Relaxed structures: LaCuO2

In LaCuO2, one La atom in 8 was replaced by Eu or Lu. All runs used one cell of 32 atoms, in which the atoms and the lattice relaxed.

Eu substituting for La in LaCuO2 (R-3m), 1 in 8, spin-polarized, relaxed in PBEsol:
{"group": "R-3m", "cell": {"a": 7.608, "c": 33.507}, "sites": [["Cu", "6c", 0, 0, 0.2501], ["Cu", "18h", 0.009, 0.5045, 0.7496], ["Eu", "3a", 0, 0, 0], ["La", "3b", 0, 0, 0.5], ["La", "9d", 0, 0.5, 0.5], ["La", "9e", 0, 0.5, 0], ["O", "6c", 0, 0, 0.1967], ["O", "6c", 0, 0, 0.3034], ["O", "18h", 0.0001, 0.5, 0.197], ["O", "18h", 0.0059, 0.503, 0.6964]]}

Eu substituting for La in LaCuO2 (R-3m), 1 in 8, spin-polarized, relaxed in r2SCAN:
{"group": "R-3m", "cell": {"a": 7.662, "c": 33.773}, "sites": [["Cu", "6c", 0, 0, 0.2501], ["Cu", "18h", 0.0079, 0.504, 0.7495], ["Eu", "3a", 0, 0, 0], ["La", "3b", 0, 0, 0.5], ["La", "9d", 0, 0.5, 0.5], ["La", "9e", 0, 0.5, 0], ["O", "6c", 0, 0, 0.197], ["O", "6c", 0, 0, 0.3032], ["O", "18h", 0, 0.5, 0.1973], ["O", "18h", 0.0069, 0.5034, 0.6965]]}

Eu substituting for La in LaCuO2 (R-3m), 1 in 8, spin-polarized, relaxed in HSE06:
{"group": "R-3m", "cell": {"a": 7.623, "c": 34.045}, "sites": [["Cu", "6c", 0, 0, 0.2502], ["Cu", "18h", 0.0067, 0.5033, 0.7495], ["Eu", "3a", 0, 0, 0], ["La", "3b", 0, 0, 0.5], ["La", "9d", 0, 0.5, 0.5], ["La", "9e", 0, 0.5, 0], ["O", "6c", 0, 0, 0.1972], ["O", "6c", 0, 0, 0.3034], ["O", "18h", 0.0001, 0.5, 0.8027], ["O", "18h", 0.0094, 0.5047, 0.6964]]}

Lu substituting for La in LaCuO2 (R-3m), 1 in 8, relaxed in PBEsol:
{"group": "R-3m", "cell": {"a": 7.549, "c": 33.564}, "sites": [["Cu", "6c", 0, 0, 0.2506], ["Cu", "18h", 0.0137, 0.5069, 0.7493], ["La", "3b", 0, 0, 0.5], ["La", "9d", 0, 0.5, 0.5], ["La", "9e", 0, 0.5, 0], ["Lu", "3a", 0, 0, 0], ["O", "6c", 0, 0, 0.1974], ["O", "6c", 0, 0, 0.304], ["O", "18h", 0.0002, 0.5001, 0.8026], ["O", "18h", 0.0204, 0.5102, 0.696]]}

Lu substituting for La in LaCuO2 (R-3m), 1 in 8, relaxed in r2SCAN:
{"group": "R-3m", "cell": {"a": 7.601, "c": 33.822}, "sites": [["Cu", "6c", 0, 0, 0.2507], ["Cu", "18h", 0.0132, 0.5066, 0.7492], ["La", "3b", 0, 0, 0.5], ["La", "9d", 0, 0.5, 0.5], ["La", "9e", 0, 0.5, 0], ["Lu", "3a", 0, 0, 0], ["O", "6c", 0, 0, 0.1977], ["O", "6c", 0, 0, 0.3039], ["O", "18h", 0.0002, 0.5001, 0.8023], ["O", "18h", 0.0216, 0.5108, 0.6961]]}

Lu substituting for La in LaCuO2 (R-3m), 1 in 8, relaxed in HSE06:
{"group": "R-3m", "cell": {"a": 7.576, "c": 34.083}, "sites": [["Cu", "6c", 0, 0, 0.2506], ["Cu", "18h", 0.0117, 0.5059, 0.7493], ["La", "3b", 0, 0, 0.5], ["La", "9d", 0, 0.5, 0.5], ["La", "9e", 0, 0.5, 0], ["Lu", "3a", 0, 0, 0], ["O", "6c", 0, 0, 0.1976], ["O", "6c", 0, 0, 0.3037], ["O", "18h", 0.0002, 0.5001, 0.8024], ["O", "18h", 0.0194, 0.5097, 0.6962]]}
